MgCu2Ge (Fm-3m)

MgCu2Ge was built from LiCu2Ge (Fm-3m) by replacing Li by Mg.

Structure relaxed by r2SCAN in the program VASP. Relaxed separately: PBEsol (VASP), the machine-learned potential PET-OMat-S and LDA (GPAW).

Computing times, on virtual CPUs of a shared Intel Xeon server
Method | k-points | One run
r2SCAN (VASP) | 11×11×11 | not given
r2SCAN (GPAW) | 11×11×11 | 72 s on 2 CPUs
PBEsol (VASP) | 11×11×11 | not given
LDA (GPAW) | 11×11×11 | 46 s on 2 CPUs
MS2 (GPAW) | 11×11×11 | 78 s on 2 CPUs
PET-OMat-S | n/a | under 1 s on 1 CPU
One run is the wall time to compute the 4-atom cell from scratch, at fixed geometry with those k-points, plus any analysis of its bands, orbitals and charges, which differs between methods.

A machine-learned potential finds that this structure, once disturbed, distorts and gains at least 73 meV per atom. The Fermi velocity is from interpolated bands, which at times puts it 10 to 20% too low. The density of states is a broadened average over interpolated bands, and can be 20% or more from the value at the Fermi level itself.

The crystal is cubic (Fm-3m). Its primitive cell in extended XYZ format, in Å:
4
Lattice="0 3.0357 3.0357 3.0357 0 3.0357 3.0357 3.0357 0" pbc="T T T"
Mg 3.036 3.036 3.036
Cu 1.518 1.518 1.518
Cu 4.554 4.554 4.554
Ge 0 0 0

Property | r2SCAN | PBEsol | PET-OMat-S | LDA
Formation energy (eV/atom) | −0.005 | −0.042 | −0.031 | −0.045
Volume per atom (Å³) | 13.99 | 13.98 | 14.52 | 13.46
Density of states at E_F (states/eV per atom) | 0.22 | 0.26 | n/a | 0.25
Highest phonon at Γ (cm⁻¹) | n/a | 270 | 257 | n/a
Mean Fermi velocity (10⁵ m/s) | 7.4 | 7.5 | n/a | 7.7

It has no band gap in r2SCAN.

At 0 K, PBEsol finds it unstable against strain.